Cubic Ca2Rh6B from first principles

The starting structure is a calculated one from the Alexandria database (agm002255187).

Method
Our DFT code relaxed the cell in r2SCAN, with our DFT code's soft PAW datasets, plane waves to 500 eV, Gaussian smearing of 0.1 eV. That geometry also served for the hybrid HSE06 (our DFT code). A copy was also relaxed with PBEsol (our DFT code) and the machine-learned potential PET-OMAD-S.

Computing times, on virtual CPUs of a shared AMD EPYC server
Method | k-points | One run
r2SCAN (our DFT code) | 6×6×6 | 23 s on 1 CPU
r2SCAN (VASP) | 6×6×6 | not given
PBEsol (our DFT code) | 6×6×6 | 15 s on 1 CPU
r2SCAN+rVV10 (our DFT code) | 6×6×6 | 18 s on 1 CPU
HSE06 (our DFT code) | 6×6×6 | 52 s on 4 CPUs
PET-OMAD-S | n/a | under 1 s on 1 CPU
PBEsol+DMFT (w2dynamics) | 8×8×8 | not given
One run is the wall time to compute the 9-atom cell from scratch, at fixed geometry with those k-points, plus any analysis of its bands, orbitals and charges, which differs between methods. DMFT's k-points and times are for primitive cells, which can have fewer atoms, and one run covers its bands and all the iterations of its loop.

HSE06 tends to make a metal's bands too wide and its moments too large, so a GGA is often nearer to measurement. The density of states is a broadened average over interpolated bands, and can be 20% or more from the value at the Fermi level itself.

Structure
data_Ca2Rh6B
_symmetry_space_group_name_H-M 'Fm-3m'
_symmetry_Int_Tables_number 225
_cell_length_a 8.137
_cell_length_b 8.137
_cell_length_c 8.137
_cell_angle_alpha 90
_cell_angle_beta 90
_cell_angle_gamma 90
loop_
_atom_site_label
_atom_site_fract_x
_atom_site_fract_y
_atom_site_fract_z
B1 0 0 0
Ca1 0.25 0.25 0.25
Rh1 0 0 0.2587

Properties
Formation energy (eV/atom): r2SCAN gives −0.365, PBEsol gives −0.299, PET-OMAD-S gives −0.313
Volume per atom (Å³): r2SCAN gives 14.96, PBEsol gives 14.66, PET-OMAD-S gives 14.56
Bulk modulus (GPa): PBEsol gives 172, PET-OMAD-S gives 168
Density of states at E_F (states/eV per atom): r2SCAN gives 0.65, HSE06 gives 0.49, PBEsol gives 0.71
Shear modulus (GPa): PBEsol gives 71, PET-OMAD-S gives 69
Debye temperature from elasticity (K): PBEsol gives 385, PET-OMAD-S gives 380
Highest phonon at Γ (cm⁻¹): PBEsol gives 539, PET-OMAD-S gives 559

It has no band gap in r2SCAN, and the states at the Fermi level are mainly Rh d. It has none in HSE06 either. Dynamical mean-field theory (PBEsol+DMFT in w2dynamics; U = 4.5 eV and J = 0.67 eV on Rh d) describes the paramagnet at 600 K. Such results depend on U and J. The paramagnet is a Fermi liquid. It has a mass enhancement of 1.2 and no large unscreened d moment.

Stability
At 0 K, PBEsol finds no imaginary vibration at the zone centre.